Relaxed structures: SnSi2C3

Films of SnSi2C3 with (100) faces were cut to different thicknesses. Each has the bulk's composition, and bare surfaces. Indices refer to the conventional cell of the ordered crystal (Imm2). The in-plane lattice was held at the bulk's, and all atoms relaxed.

SnSi2C3 (Imm2), relaxed in PBE (VASP):
{"group": "Imm2", "cell": {"a": 3.241, "b": 9.766, "c": 4.621}, "sites": [["C", "2a", 0, 0, 0.055], ["C", "4d", 0, 0.316, 0.9748], ["Si", "4d", 0, 0.1701, 0.2475], ["Sn", "2b", 0, 0.5, 0.2505]]}

The (100) surface of SnSi2C3 (Imm2), 4.9 Å film, relaxed in PBE (VASP):
18
Lattice="9.766 0 0 0 4.6211 0 0 0 16.2409" pbc="T T F"
Sn 0 1.123 6.313
C 4.883 2.018 6.349
C 1.769 2.304 6.697
C 7.997 2.304 6.697
Si 3.288 1.358 6.781
Si 6.478 1.358 6.781
C 3.105 0.033 8.12
C 6.661 0.033 8.12
Sn 4.883 3.433 8.12
Si 1.597 3.483 8.12
Si 8.169 3.483 8.12
C 0 4.418 8.12
Si 3.288 1.358 9.46
Si 6.478 1.358 9.46
C 1.769 2.304 9.544
C 7.997 2.304 9.544
Sn 0 1.123 9.928
C 4.883 2.018 9.892

The (100) surface of SnSi2C3 (Imm2), 6.5 Å film, relaxed in PBE (VASP):
24
Lattice="9.766 0 0 0 4.6211 0 0 0 17.8613" pbc="T T F"
C 4.883 1.968 6.452
C 1.812 2.36 6.55
C 7.954 2.36 6.55
Sn 0 1.297 6.581
Si 3.256 1.334 6.831
Si 6.51 1.334 6.831
Si 1.648 3.439 8.045
Si 8.118 3.439 8.045
Sn 4.883 3.46 8.028
C 3.087 0.045 8.145
C 6.679 0.045 8.145
C 0 4.336 8.054
C 1.796 2.355 9.717
C 7.97 2.355 9.717
Sn 0 1.149 9.834
Si 3.235 1.128 9.816
Si 6.531 1.128 9.816
C 4.883 2.025 9.808
Si 1.627 3.645 11.03
Si 8.139 3.645 11.03
C 3.071 0.05 11.311
C 6.695 0.05 11.311
Sn 4.883 3.607 11.28
C 0 4.279 11.409

The (100) surface of SnSi2C3 (Imm2), 8.1 Å film, relaxed in PBE (VASP):
30
Lattice="9.766 0 0 0 4.6211 0 0 0 19.4817" pbc="T T F"
C 4.883 1.954 6.4
Sn 0 1.32 6.577
C 1.814 2.373 6.562
C 7.952 2.373 6.562
Si 3.26 1.342 6.806
Si 6.506 1.342 6.806
Sn 4.883 3.449 8.017
C 0 4.325 8.049
C 3.088 0.051 8.143
C 6.678 0.051 8.143
Si 1.653 3.429 8.091
Si 8.113 3.429 8.091
Sn 0 1.131 9.741
Si 3.234 1.159 9.741
Si 6.532 1.159 9.741
C 4.883 2.072 9.741
C 1.789 2.416 9.741
C 7.977 2.416 9.741
C 3.088 0.051 11.339
C 6.678 0.051 11.339
Si 1.653 3.429 11.391
Si 8.113 3.429 11.391
C 0 4.325 11.433
Sn 4.883 3.449 11.464
Si 3.26 1.342 12.675
Si 6.506 1.342 12.675
Sn 0 1.32 12.905
C 1.814 2.373 12.92
C 7.952 2.373 12.92
C 4.883 1.954 13.082

The (100) surface of SnSi2C3 (Imm2), 9.7 Å film, relaxed in PBE (VASP):
36
Lattice="9.766 0 0 0 4.6211 0 0 0 21.1021" pbc="T T F"
C 4.883 1.95 6.417
Sn 0 1.318 6.567
C 1.815 2.372 6.579
C 7.951 2.372 6.579
Si 3.258 1.341 6.824
Si 6.508 1.341 6.824
Sn 4.883 3.458 8.006
C 0 4.336 8.034
Si 1.653 3.441 8.09
Si 8.113 3.441 8.09
C 3.089 0.054 8.159
C 6.677 0.054 8.159
Sn 0 1.142 9.73
C 4.883 2.059 9.729
C 1.792 2.413 9.744
C 7.974 2.413 9.744
Si 3.227 1.155 9.772
Si 6.539 1.155 9.772
Si 1.656 3.466 11.33
Si 8.11 3.466 11.33
C 3.091 0.102 11.359
C 6.675 0.102 11.359
Sn 4.883 3.452 11.372
C 0 4.369 11.373
C 1.794 2.364 12.943
C 7.972 2.364 12.943
Si 3.23 1.13 13.012
Si 6.536 1.13 13.012
Sn 0 1.148 13.096
C 4.883 2.025 13.068
Si 1.625 3.651 14.278
Si 8.141 3.651 14.278
C 3.068 0.062 14.523
C 6.698 0.062 14.523
Sn 4.883 3.628 14.535
C 0 4.261 14.685
